Relaxed structures: Ca2Ir3PtSi4

In Ca2Ir3PtSi4, one Si atom in 12 (site 2 of 3) was replaced by Al or Ga. All runs used one cell of 30 atoms, in which the atoms and the lattice relaxed.

Ca2Ir3PtSi4 (C222), relaxed in r2SCAN:
{"group": "C222", "cell": {"a": 5.762, "b": 5.771, "c": 10.112}, "sites": [["Ca", "4k", 0.25, 0.25, 0.254], ["Ir", "2a", 0, 0, 0], ["Ir", "4k", 0.25, 0.25, 0.6278], ["Pt", "2b", 0, 0.5, 0], ["Si", "2c", 0, 0.5, 0.5], ["Si", "2d", 0, 0, 0.5], ["Si", "4k", 0.25, 0.25, 0.8661]]}

Ca2Ir3PtSi4 (C222), relaxed in PBEsol:
{"group": "C222", "cell": {"a": 5.73, "b": 5.737, "c": 10.108}, "sites": [["Ca", "4k", 0.25, 0.25, 0.2536], ["Ir", "2a", 0, 0, 0], ["Ir", "4k", 0.25, 0.25, 0.6282], ["Pt", "2b", 0, 0.5, 0], ["Si", "2c", 0, 0.5, 0.5], ["Si", "2d", 0, 0, 0.5], ["Si", "4k", 0.25, 0.25, 0.8657]]}

Ca2Ir3PtSi4 (C222), relaxed in HSE06:
{"group": "C222", "cell": {"a": 5.73, "b": 5.741, "c": 10.158}, "sites": [["Ca", "4k", 0.25, 0.25, 0.2539], ["Ir", "2a", 0, 0, 0], ["Ir", "4k", 0.25, 0.25, 0.6276], ["Pt", "2b", 0, 0.5, 0], ["Si", "2c", 0, 0.5, 0.5], ["Si", "2d", 0, 0, 0.5], ["Si", "4k", 0.25, 0.25, 0.8661]]}

Ca2Ir3PtSi4 (C222), relaxed in HSE12s:
{"group": "C222", "cell": {"a": 5.721, "b": 5.73, "c": 10.135}, "sites": [["Ca", "4k", 0.25, 0.25, 0.2538], ["Ir", "2a", 0, 0, 0], ["Ir", "4k", 0.25, 0.25, 0.6274], ["Pt", "2b", 0, 0.5, 0], ["Si", "2c", 0, 0.5, 0.5], ["Si", "2d", 0, 0, 0.5], ["Si", "4k", 0.25, 0.25, 0.8663]]}

Al substituting for Si (site 2 of 3) in Ca2Ir3PtSi4 (C222), 1 in 12, relaxed in r2SCAN:
{"group": "C222", "cell": {"a": 5.749, "b": 17.267, "c": 10.206}, "sites": [["Al", "2d", 0, 0, 0.5], ["Ca", "4k", 0.25, 0.25, 0.747], ["Ca", "8l", 0.2483, 0.0832, 0.2524], ["Ir", "2a", 0, 0, 0], ["Ir", "4g", 0, 0.3334, 0], ["Ir", "4k", 0.25, 0.25, 0.372], ["Ir", "8l", 0.242, 0.4144, 0.6314], ["Pt", "2b", 0, 0.5, 0], ["Pt", "4g", 0, 0.1668, 0], ["Si", "2c", 0, 0.5, 0.5], ["Si", "4h", 0, 0.1647, 0.5], ["Si", "4h", 0, 0.3319, 0.5], ["Si", "4k", 0.25, 0.25, 0.1336], ["Si", "8l", 0.2496, 0.0833, 0.8674]]}

Al substituting for Si (site 2 of 3) in Ca2Ir3PtSi4 (C222), 1 in 12, relaxed in PBEsol:
{"group": "C222", "cell": {"a": 5.717, "b": 17.17, "c": 10.197}, "sites": [["Al", "2d", 0, 0, 0.5], ["Ca", "4k", 0.25, 0.25, 0.7476], ["Ca", "8l", 0.248, 0.0831, 0.2521], ["Ir", "2a", 0, 0, 0], ["Ir", "4g", 0, 0.3334, 0], ["Ir", "4k", 0.25, 0.25, 0.3715], ["Ir", "8l", 0.2416, 0.4143, 0.6317], ["Pt", "2b", 0, 0.5, 0], ["Pt", "4g", 0, 0.1668, 0], ["Si", "2c", 0, 0.5, 0.5], ["Si", "4h", 0, 0.1649, 0.5], ["Si", "4h", 0, 0.3318, 0.5], ["Si", "4k", 0.25, 0.25, 0.134], ["Si", "8l", 0.2497, 0.0833, 0.8668]]}

Al substituting for Si (site 2 of 3) in Ca2Ir3PtSi4 (C222), 1 in 12, relaxed in HSE06:
{"group": "C222", "cell": {"a": 5.717, "b": 17.173, "c": 10.253}, "sites": [["Al", "2d", 0, 0, 0.5], ["Ca", "4k", 0.25, 0.25, 0.7478], ["Ca", "8l", 0.248, 0.0831, 0.2524], ["Ir", "2a", 0, 0, 0], ["Ir", "4g", 0, 0.3335, 0], ["Ir", "4k", 0.25, 0.25, 0.3719], ["Ir", "8l", 0.2419, 0.4142, 0.6311], ["Pt", "2b", 0, 0.5, 0], ["Pt", "4g", 0, 0.1667, 0], ["Si", "2c", 0, 0.5, 0.5], ["Si", "4h", 0, 0.1651, 0.5], ["Si", "4h", 0, 0.3317, 0.5], ["Si", "4k", 0.25, 0.25, 0.1331], ["Si", "8l", 0.2496, 0.0832, 0.8673]]}

Ga substituting for Si (site 2 of 3) in Ca2Ir3PtSi4 (C222), 1 in 12, relaxed in r2SCAN:
{"group": "C222", "cell": {"a": 5.765, "b": 17.318, "c": 10.159}, "sites": [["Ca", "4k", 0.25, 0.25, 0.7488], ["Ca", "8l", 0.2473, 0.0829, 0.2544], ["Ga", "2d", 0, 0, 0.5], ["Ir", "2a", 0, 0, 0], ["Ir", "4g", 0, 0.3336, 0], ["Ir", "4k", 0.25, 0.25, 0.3704], ["Ir", "8l", 0.2406, 0.4132, 0.6303], ["Pt", "2b", 0, 0.5, 0], ["Pt", "4g", 0, 0.1664, 0], ["Si", "2c", 0, 0.5, 0.5], ["Si", "4h", 0, 0.1666, 0.5], ["Si", "4h", 0, 0.3306, 0.5], ["Si", "4k", 0.25, 0.25, 0.132], ["Si", "8l", 0.2496, 0.417, 0.8664]]}

Ga substituting for Si (site 2 of 3) in Ca2Ir3PtSi4 (C222), 1 in 12, relaxed in PBEsol:
{"group": "C222", "cell": {"a": 5.73, "b": 17.21, "c": 10.161}, "sites": [["Ca", "4k", 0.25, 0.25, 0.7491], ["Ca", "8l", 0.2471, 0.0829, 0.2539], ["Ga", "2d", 0, 0, 0.5], ["Ir", "2a", 0, 0, 0], ["Ir", "4g", 0, 0.3336, 0], ["Ir", "4k", 0.25, 0.25, 0.3702], ["Ir", "8l", 0.2404, 0.4133, 0.6308], ["Pt", "2b", 0, 0.5, 0], ["Pt", "4g", 0, 0.1664, 0], ["Si", "2c", 0, 0.5, 0.5], ["Si", "4h", 0, 0.1664, 0.5], ["Si", "4h", 0, 0.3308, 0.5], ["Si", "4k", 0.25, 0.25, 0.1328], ["Si", "8l", 0.2495, 0.4169, 0.866]]}

Ga substituting for Si (site 2 of 3) in Ca2Ir3PtSi4 (C222), 1 in 12, relaxed in HSE06:
{"group": "C222", "cell": {"a": 5.729, "b": 17.217, "c": 10.22}, "sites": [["Ca", "4k", 0.25, 0.25, 0.7502], ["Ca", "8l", 0.2469, 0.0827, 0.2544], ["Ga", "2d", 0, 0, 0.5], ["Ir", "2a", 0, 0, 0], ["Ir", "4g", 0, 0.3338, 0], ["Ir", "4k", 0.25, 0.25, 0.3698], ["Ir", "8l", 0.2399, 0.4126, 0.6301], ["Pt", "2b", 0, 0.5, 0], ["Pt", "4g", 0, 0.1662, 0], ["Si", "2c", 0, 0.5, 0.5], ["Si", "4h", 0, 0.1669, 0.5], ["Si", "4h", 0, 0.33, 0.5], ["Si", "4k", 0.25, 0.25, 0.1312], ["Si", "8l", 0.2496, 0.4172, 0.8661]]}

Ga substituting for Si (site 2 of 3) in Ca2Ir3PtSi4 (C222), 1 in 12, relaxed in HSE12s:
{"group": "C222", "cell": {"a": 5.721, "b": 17.188, "c": 10.195}, "sites": [["Ca", "4k", 0.25, 0.25, 0.75], ["Ca", "8l", 0.2469, 0.0828, 0.2541], ["Ga", "2d", 0, 0, 0.5], ["Ir", "2a", 0, 0, 0], ["Ir", "4g", 0, 0.3338, 0], ["Ir", "4k", 0.25, 0.25, 0.3702], ["Ir", "8l", 0.2398, 0.4127, 0.6301], ["Pt", "2b", 0, 0.5, 0], ["Pt", "4g", 0, 0.1663, 0], ["Si", "2c", 0, 0.5, 0.5], ["Si", "4h", 0, 0.1668, 0.5], ["Si", "4h", 0, 0.3302, 0.5], ["Si", "4k", 0.25, 0.25, 0.1312], ["Si", "8l", 0.2496, 0.4172, 0.8664]]}
